Relaxed structures: Sc4Ir7Si6

In Sc4Ir7Si6, one Si atom in 12 was replaced by Al, Ge or Sb. All runs used one cell of 34 atoms, in which the atoms and the lattice relaxed.

Sc4Ir7Si6 (Im-3m), relaxed in PBE (VASP):
{"group": "Im-3m", "cell": {"a": 8.065}, "sites": [["Ir", "2a", 0, 0, 0], ["Ir", "12d", 0, 0.25, 0.5], ["Sc", "8c", 0.25, 0.25, 0.25], ["Si", "12e", 0, 0, 0.3167]]}

Al substituting for Si in Sc4Ir7Si6 (Im-3m), 1 in 12, relaxed in PBE (VASP):
{"group": "P4mm", "cell": {"a": 8.065, "c": 8.103}, "sites": [["Al", "1a", 0, 0, 0.7023], ["Ir", "1a", 0, 0, 0.0227], ["Ir", "1b", 0.5, 0.5, 0.5061], ["Ir", "2c", 0, 0.5, 0.2482], ["Ir", "2c", 0, 0.5, 0.7499], ["Ir", "4e", 0, 0.2514, 0.5025], ["Ir", "4f", 0.2488, 0.5, 0.002], ["Sc", "4d", 0.2441, 0.2441, 0.2456], ["Sc", "4d", 0.2605, 0.2605, 0.7408], ["Si", "1a", 0, 0, 0.3309], ["Si", "1b", 0.5, 0.5, 0.187], ["Si", "1b", 0.5, 0.5, 0.8251], ["Si", "4e", 0, 0.3146, 0.9963], ["Si", "4f", 0.1833, 0.5, 0.4952]]}

Ge substituting for Si in Sc4Ir7Si6 (Im-3m), 1 in 12, relaxed in PBE (VASP):
{"group": "P4mm", "cell": {"a": 8.066, "c": 8.098}, "sites": [["Ge", "1a", 0, 0, 0.6969], ["Ir", "1a", 0, 0, 0.0155], ["Ir", "1b", 0.5, 0.5, 0.5034], ["Ir", "2c", 0, 0.5, 0.2498], ["Ir", "2c", 0, 0.5, 0.7498], ["Ir", "4e", 0, 0.2511, 0.4996], ["Ir", "4f", 0.2495, 0.5, 0.0008], ["Sc", "4d", 0.2474, 0.2474, 0.2473], ["Sc", "4d", 0.2567, 0.2567, 0.7447], ["Si", "1a", 0, 0, 0.3217], ["Si", "1b", 0.5, 0.5, 0.1847], ["Si", "1b", 0.5, 0.5, 0.8212], ["Si", "4e", 0, 0.3169, 0.9996], ["Si", "4f", 0.183, 0.5, 0.4975]]}

Sb substituting for Si in Sc4Ir7Si6 (Im-3m), 1 in 12, relaxed in PBE (VASP):
{"group": "P4mm", "cell": {"a": 8.091, "c": 8.155}, "sites": [["Ir", "1a", 0, 0, 0.0315], ["Ir", "1b", 0.5, 0.5, 0.508], ["Ir", "2c", 0, 0.5, 0.2483], ["Ir", "2c", 0, 0.5, 0.7509], ["Ir", "4e", 0, 0.2547, 0.4993], ["Ir", "4f", 0.2491, 0.5, 0.0023], ["Sb", "1a", 0, 0, 0.7082], ["Sc", "4d", 0.2435, 0.2435, 0.2442], ["Sc", "4d", 0.2685, 0.2685, 0.7378], ["Si", "1a", 0, 0, 0.3298], ["Si", "1b", 0.5, 0.5, 0.1871], ["Si", "1b", 0.5, 0.5, 0.8303], ["Si", "4e", 0, 0.318, 0.9993], ["Si", "4f", 0.1818, 0.5, 0.4936]]}

Sb substituting for Si in Sc4Ir7Si6 (Im-3m), 1 in 12, relaxed in r2SCAN (VASP):
{"group": "P4mm", "cell": {"a": 8.063, "c": 8.121}, "sites": [["Ir", "1a", 0, 0, 0.0302], ["Ir", "1b", 0.5, 0.5, 0.5078], ["Ir", "2c", 0, 0.5, 0.2486], ["Ir", "2c", 0, 0.5, 0.7509], ["Ir", "4e", 0, 0.2544, 0.4992], ["Ir", "4f", 0.2491, 0.5, 0.0022], ["Sb", "1a", 0, 0, 0.7068], ["Sc", "4d", 0.244, 0.244, 0.2444], ["Sc", "4d", 0.2684, 0.2684, 0.7379], ["Si", "1a", 0, 0, 0.3297], ["Si", "1b", 0.5, 0.5, 0.1852], ["Si", "1b", 0.5, 0.5, 0.8318], ["Si", "4e", 0, 0.3196, 0.9996], ["Si", "4f", 0.1802, 0.5, 0.4941]]}
